Relaxed structures: LiBC5

One point defect at a time was put into LiBC5: C vacancy (site 1 of 3); C vacancy (site 3 of 3); B interstitial. The perfect cell has 28 atoms. Its lattice was held, and the atoms relaxed.

A neutral C vacancy (site 1 of 3) in LiBC5 (Amm2), 28-atom cell, relaxed in PBE (VASP):
27
Lattice="-3.8613 0 4.4286 -3.8613 0 -4.4286 0 -7.6458 0" pbc="T T T"
Li -3.875 -3.84 -2.201
B -1.931 -7.624 -1.504
C -1.931 -5.12 -1.477
C -5.792 -2.565 -1.501
C -1.931 -2.555 -1.483
B -5.792 -0.032 -1.464
C -5.792 -5.121 -1.446
C -5.792 -6.362 -0.766
C -5.792 -3.827 -0.816
C -1.931 -3.824 -0.792
C -1.931 -6.343 -0.696
C -5.792 -1.353 -0.738
C -1.931 -1.312 -0.724
Li -7.652 -7.495 0.07
Li -3.931 -7.495 0.07
C -1.931 -6.379 0.744
B -5.792 -3.842 0.697
B -1.931 -3.839 0.738
C -5.792 -1.286 0.701
C -1.931 -1.275 0.723
C -5.792 -0.092 1.426
C -1.931 -0.006 1.419
C -1.931 -5.156 1.513
C -5.792 -2.528 1.508
C -1.931 -2.516 1.481
C -5.792 -5.043 1.559
Li -3.848 -3.84 2.228

A neutral C vacancy (site 3 of 3) in LiBC5 (Amm2), 28-atom cell, relaxed in PBE (VASP):
27
Lattice="-3.8613 0 4.4286 -3.8613 0 -4.4286 0 -7.6458 0" pbc="T T T"
Li -3.767 0 -4.253
Li -3.867 -3.823 -2.151
C -5.792 -5.108 -1.505
C -1.931 -5.077 -1.482
C -1.931 -2.569 -1.482
C -5.792 -2.538 -1.505
B -5.792 0 -1.49
B -1.931 0 -1.524
C -1.931 -6.336 -0.772
C -5.792 -3.823 -0.827
C -1.931 -3.823 -0.796
C -1.931 -1.31 -0.772
C -5.792 -6.336 -0.686
C -5.792 -1.309 -0.686
Li -3.955 0 0.176
C -1.931 -6.384 0.695
C -5.792 -6.272 0.724
B -5.792 -3.823 0.69
B -1.931 -3.823 0.73
C -5.792 -1.374 0.724
C -1.931 -1.262 0.695
C -1.931 0 1.401
C -1.931 -5.152 1.476
C -5.792 -5.123 1.512
C -5.792 -2.522 1.512
C -1.931 -2.494 1.476
Li -3.855 -3.823 2.277

A neutral B interstitial in LiBC5 (Amm2), 28-atom cell, relaxed in PBE (VASP):
29
Lattice="-3.8613 0 4.4286 -3.8613 0 -4.4286 0 -7.6458 0" pbc="T T T"
B -3.861 -0.043 -2.315
Li -3.861 -3.866 -2.148
C -5.715 -5.136 -1.462
C -2.008 -5.136 -1.462
C -5.715 -2.596 -1.462
C -2.008 -2.596 -1.462
B -5.483 -0.043 -1.441
B -2.239 -0.043 -1.441
C -5.774 -3.866 -0.785
C -1.949 -3.866 -0.785
C -5.751 -6.356 -0.685
C -1.971 -6.356 -0.685
C -5.751 -1.377 -0.685
C -1.971 -1.377 -0.685
Li -3.861 -0.041 0.084
C -5.94 -6.383 0.729
C -1.782 -6.383 0.729
B -5.839 -3.866 0.743
B -1.883 -3.866 0.743
C -5.94 -1.349 0.729
C -1.782 -1.349 0.729
C -6.212 -0.043 1.408
C -1.511 -0.043 1.408
C -5.902 -5.177 1.512
C -1.82 -5.177 1.512
C -5.902 -2.555 1.512
C -1.82 -2.555 1.512
Li -3.861 -3.866 2.291
Li -3.861 -0.043 4.089
